Crystal record: Pb2GeBr6 (P-31m)

The starting structure is a calculated one from the Alexandria database (agm005584774).

How was it computed?
r2SCAN+rVV10: meta-GGA DFT, gave the structure
HSE06: hybrid DFT, at the r2SCAN+rVV10 geometry
rVV10: plane-wave DFT, relaxed for itself

Computing times, on virtual CPUs of a shared AMD EPYC server
Method | k-points | One run
r2SCAN+rVV10 | 4×4×4 | 36 s on 1 CPU
rVV10 | 4×4×4 | 28 s on 1 CPU
r2SCAN+rVV10 (second run) | 4×4×4 | 18 s on 1 CPU
HSE03 | 3×3×3 | 77 s on 1 CPU
HSE06 | 3×3×3 | 78 s on 1 CPU
One run is the wall time to compute the 9-atom cell from scratch, at fixed geometry with those k-points, plus any analysis of its bands, orbitals and charges, which differs between methods. Semilocal runs correct the energies, forces and stresses of HSE03 and HSE06 for a coarse k-mesh, and a single run's time leaves them out.

Spin-orbit coupling is left out of the properties listed below, though the crystal holds Pb. The formation energy's elemental references include the Br2 molecule. The HSE06 k-mesh is coarse, which can put its gap about 0.05 eV off.

Where are the atoms?
data_Pb2GeBr6
_symmetry_space_group_name_H-M 'P-31m'
_symmetry_Int_Tables_number 162
_cell_length_a 7.37
_cell_length_b 7.37
_cell_length_c 6.366
_cell_angle_alpha 90
_cell_angle_beta 90
_cell_angle_gamma 120
loop_
_atom_site_label
_atom_site_fract_x
_atom_site_fract_y
_atom_site_fract_z
Ge1 0 0 0
Br1 0 0.3118 0.2603
Pb1 0.3333 0.6667 0

What is known of its stability?
At 0 K, rVV10 finds a vibration that is very soft or unstable.

What does the calculation predict?
Band gap (eV): r2SCAN+rVV10 gives 2.46, HSE06 gives 2.96, rVV10 gives 2.05
Formation energy (eV/atom): r2SCAN+rVV10 gives −1.063, rVV10 gives −1.072
Volume per atom (Å³): r2SCAN+rVV10 gives 33.27, rVV10 gives 33.77
Bulk modulus (GPa): rVV10 gives 19
Harmonic-mean electron mass (m_e): r2SCAN+rVV10 gives 0.391, HSE06 gives 0.389, rVV10 gives 0.358
Harmonic-mean hole mass (m_e): r2SCAN+rVV10 gives 0.95, HSE06 gives 0.94, rVV10 gives 0.82

In r2SCAN+rVV10 the gap is direct; the valence edge is mainly Br p and Ge s; the conduction edge is mainly Pb p and Ge p.